Relaxed structures: Mn2CoNi

In Mn2CoNi, every Ni atom was replaced by Fe, Pd or Pt. Each began in the structure of Mn2CoNi, and the atoms and the lattice relaxed within its symmetry.

Mn2CoNi (P4/mmm), spin-polarized, relaxed in r2SCAN (VASP):
{"group": "P4/mmm", "cell": {"a": 2.881, "c": 5.781}, "sites": [["Co", "1b", 0, 0, 0.5], ["Mn", "2h", 0.5, 0.5, 0.2564], ["Ni", "1a", 0, 0, 0]]}

Mn2CoNi (P4/mmm), spin-polarized, relaxed in LDA (GPAW):
{"group": "P4/mmm", "cell": {"a": 2.82, "c": 5.529}, "sites": [["Co", "1b", 0, 0, 0.5], ["Mn", "2h", 0.5, 0.5, 0.2524], ["Ni", "1a", 0, 0, 0]]}

Mn2CoNi (P4/mmm), spin-polarized, relaxed in TPSS (VASP):
{"group": "P4/mmm", "cell": {"a": 2.87, "c": 5.725}, "sites": [["Co", "1b", 0, 0, 0.5], ["Mn", "2h", 0.5, 0.5, 0.2552], ["Ni", "1a", 0, 0, 0]]}

Mn2CoFe (P4/mmm), spin-polarized, relaxed in r2SCAN (VASP) (doubtful):
{"group": "P4/mmm", "cell": {"a": 2.872, "c": 5.749}, "sites": [["Co", "1b", 0, 0, 0.5], ["Fe", "1a", 0, 0, 0], ["Mn", "2h", 0.5, 0.5, 0.2543]]}

Mn2CoFe (P4/mmm), spin-polarized, relaxed in LDA (GPAW):
{"group": "P4/mmm", "cell": {"a": 2.751, "c": 5.534}, "sites": [["Co", "1b", 0, 0, 0.5], ["Fe", "1a", 0, 0, 0], ["Mn", "2h", 0.5, 0.5, 0.2462]]}

Mn2CoFe (P4/mmm), spin-polarized, relaxed in TPSS (VASP):
{"group": "P4/mmm", "cell": {"a": 2.809, "c": 5.643}, "sites": [["Co", "1b", 0, 0, 0.5], ["Fe", "1a", 0, 0, 0], ["Mn", "2h", 0.5, 0.5, 0.2473]]}

Mn2CoPd (P4/mmm), spin-polarized, relaxed in r2SCAN (VASP):
{"group": "P4/mmm", "cell": {"a": 2.956, "c": 6.139}, "sites": [["Co", "1b", 0, 0, 0.5], ["Mn", "2h", 0.5, 0.5, 0.2745], ["Pd", "1a", 0, 0, 0]]}

Mn2CoPd (P4/mmm), spin-polarized, relaxed in LDA (GPAW):
{"group": "P4/mmm", "cell": {"a": 2.839, "c": 6.089}, "sites": [["Co", "1b", 0, 0, 0.5], ["Mn", "2h", 0.5, 0.5, 0.2743], ["Pd", "1a", 0, 0, 0]]}

Mn2CoPd (P4/mmm), spin-polarized, relaxed in TPSS (VASP):
{"group": "P4/mmm", "cell": {"a": 2.943, "c": 6.068}, "sites": [["Co", "1b", 0, 0, 0.5], ["Mn", "2h", 0.5, 0.5, 0.2727], ["Pd", "1a", 0, 0, 0]]}

Mn2CoPt (P4/mmm), spin-polarized, relaxed in PBEsol (VASP):
{"group": "P4/mmm", "cell": {"a": 2.924, "c": 6.017}, "sites": [["Co", "1b", 0, 0, 0.5], ["Mn", "2h", 0.5, 0.5, 0.2721], ["Pt", "1a", 0, 0, 0]]}

Mn2CoPt (P4/mmm), spin-polarized, relaxed in TPSS (VASP):
{"group": "P4/mmm", "cell": {"a": 2.944, "c": 6.069}, "sites": [["Co", "1b", 0, 0, 0.5], ["Mn", "2h", 0.5, 0.5, 0.2727], ["Pt", "1a", 0, 0, 0]]}

Mn2CoPt (P4/mmm), held on the lattice of Mn2CoNi, spin-polarized, relaxed in r2SCAN (VASP):
{"group": "P4/mmm", "cell": {"a": 2.881, "c": 5.781}, "sites": [["Co", "1b", 0, 0, 0.5], ["Mn", "2h", 0.5, 0.5, 0.2727], ["Pt", "1a", 0, 0, 0]]}

Mn2CoPt (P4/mmm), held on the lattice of Mn2CoNi, spin-polarized, relaxed in PBEsol (VASP):
{"group": "P4/mmm", "cell": {"a": 2.856, "c": 5.653}, "sites": [["Co", "1b", 0, 0, 0.5], ["Mn", "2h", 0.5, 0.5, 0.2718], ["Pt", "1a", 0, 0, 0]]}

Mn2CoPt (P4/mmm), held on the lattice of Mn2CoNi, spin-polarized, relaxed in LDA (GPAW):
{"group": "P4/mmm", "cell": {"a": 2.821, "c": 5.528}, "sites": [["Co", "1b", 0, 0, 0.5], ["Mn", "2h", 0.5, 0.5, 0.278], ["Pt", "1a", 0, 0, 0]]}

Mn2CoPt (P4/mmm), held on the lattice of Mn2CoNi, spin-polarized, relaxed in TPSS (VASP):
{"group": "P4/mmm", "cell": {"a": 2.87, "c": 5.724}, "sites": [["Co", "1b", 0, 0, 0.5], ["Mn", "2h", 0.5, 0.5, 0.2723], ["Pt", "1a", 0, 0, 0]]}
